Crystal record: PbP2O6F2 (P-3)

PbP2O6F2 was modelled from SnP2O6F2 (P-3) by replacing Sn by Pb.

We optimised the atoms and lattice with plane-wave r2SCAN+D3(BJ) in VASP, keeping the symmetry. We then ran the hybrid HSE06+D3(BJ) (VASP) on the result. For comparison we relaxed it with rev-vdW-DF2 (VASP) and the machine-learned potential SevenNet-0+D3(BJ).

Computing times, on virtual CPUs of a shared AMD EPYC server
Method | k-points | One run
r2SCAN+D3(BJ) (VASP) | 6×6×4 | not given
r2SCAN+D3(BJ) (GPAW) | 6×6×4 | 7.1 min on 8 CPUs
rev-vdW-DF2 (VASP) | 6×6×4 | not given
MS2 (GPAW) | 6×6×4 | 7.1 min on 8 CPUs
DD-r2SCANH (VASP) | 3×3×2 | not given
HSE06+D3(BJ) (VASP) | 3×3×2 | not given
HSE06+BSE (VASP) | 5×5×3 | not given
SevenNet-0+D3(BJ) | n/a | under 1 s on 1 CPU
One run is the wall time to compute the 11-atom cell from scratch, at fixed geometry with those k-points, plus any analysis of its bands, orbitals and charges, which differs between methods. One run of DD-r2SCANH (VASP) leaves out the run for its permittivity. The time of a method with +BSE in its name includes its semilocal bands and screening, but not the run whose gap it borrows.

Spin-orbit coupling is left out of the properties listed below, though the crystal holds Pb. The formation energy's elemental references include orthorhombic P.

The crystal is trigonal (P-3). Its primitive cell in extended XYZ format, in Å:
11
Lattice="5.0498 0 0 -2.5249 4.3732 0 0 0 6.827" pbc="T T T"
O 0.81 4.133 5.569
O 1.714 0.24 1.258
O 0.649 1.605 5.569
O 1.876 2.768 1.258
O -1.46 3.009 5.569
O 3.985 1.365 1.258
F 0 2.915 3.626
F 2.525 1.458 3.201
P 0 2.915 5.169
P 2.525 1.458 1.658
Pb 0 0 0

P has 1 F at 1.54 and 3 O at 1.52 Å; Pb has 6 O at 2.14 Å.

At 0 K, SevenNet-0+D3(BJ) finds no imaginary vibration in a supercell of 44 atoms.

Property | r2SCAN+D3(BJ) | HSE06+D3(BJ) | rev-vdW-DF2 | SevenNet-0+D3(BJ)
Band gap (eV) | 3.19 | 4.34 | 2.38 | n/a
Formation energy (eV/atom) | −2.174 | n/a | −2.039 | −1.984
Volume per atom (Å³) | 13.71 | n/a | 14.13 | 15.41
Bulk modulus (GPa) | n/a | n/a | n/a | 12
Harmonic-mean electron mass (m_e) | 1.243 | n/a | 1.201 | n/a

In r2SCAN+D3(BJ) the gap is indirect; the valence edge is mainly O p; the conduction edge is mainly Pb s and O p. The hybrid DD-r2SCANH in the program VASP disagrees on the band gap, giving 6.25 eV. Excitons were added by the Bethe-Salpeter equation (HSE06+BSE, in VASP), on r2SCAN bands moved rigidly to the gap of HSE06+D3(BJ). In tests, such excitons' binding energies lay 10 to 90% above those of published calculations. The ions are held still. In a polar crystal their screening weakens the real binding, at times severalfold if it is well under 1 eV. The equation's k-mesh and limited bands can put its refractive index 5% off, or 10% near the absorption edge. HSE06's gap is often 1 to 3 eV too narrow in a wide-gap crystal, and about 1 eV in a thin film, which puts the excitons too low by as much, and an index up to 15% too high. In HSE06+BSE, the lowest direct exciton's binding energy is 1.81 eV, the lowest bright exciton's energy is 3.01 eV and the mean refractive index at 589 nm is 1.83. The binding energy counts from the smallest direct gap, and that exciton is dark or weak.